Crystal record: Hf3NbMn4 (Pmmm)

This crystal was modelled from Ti3NbMn4 (Pmmm) by replacing Ti by Hf.

Method
We optimised the atoms and lattice with plane-wave PBEsol in VASP, keeping the symmetry. For comparison we relaxed it with the machine-learned potential MACE-MPA-0.

Computing times, on virtual CPUs of a shared Intel Xeon server
Method | k-points | One run
PBEsol (VASP) | 13×9×5 | 2.1 min on 6 CPUs
r2SCAN (VASP) | 13×9×5 | 3.9 min on 4 CPUs
MACE-MPA-0 | n/a | under 1 s on 1 CPU
One run is the wall time to compute the 8-atom cell from scratch, at fixed geometry with those k-points, plus any analysis of its bands, orbitals and charges, which differs between methods.

The properties listed below are for a state with no moment on Mn. The formation energy's elemental references include antiferromagnetic fcc Mn. The density of states is a broadened average over interpolated bands, and can be 20% or more from the value at the Fermi level itself.

Properties
Formation energy (eV/atom): PBEsol gives −0.169, MACE-MPA-0 gives −0.186
Volume per atom (Å³): PBEsol gives 14.75, MACE-MPA-0 gives 15.49
Bulk modulus (GPa): MACE-MPA-0 gives 152
Density of states at E_F (states/eV per atom): PBEsol gives 1.03

It has no band gap in PBEsol, and the states at the Fermi level are mainly Mn d.

Stability
At 0 K, MACE-MPA-0 finds no imaginary vibration in a supercell of 64 atoms.

Structure
data_Hf3NbMn4
_symmetry_space_group_name_H-M 'Pmmm'
_symmetry_Int_Tables_number 47
_cell_length_a 3.086
_cell_length_b 4.382
_cell_length_c 8.726
_cell_angle_alpha 90
_cell_angle_beta 90
_cell_angle_gamma 90
loop_
_atom_site_label
_atom_site_fract_x
_atom_site_fract_y
_atom_site_fract_z
Hf1 0 0 0
Hf2 0 0.5 0.2517
Mn1 0.5 0.5 0
Mn2 0.5 0.5 0.5
Mn3 0.5 0 0.2605
Nb1 0 0 0.5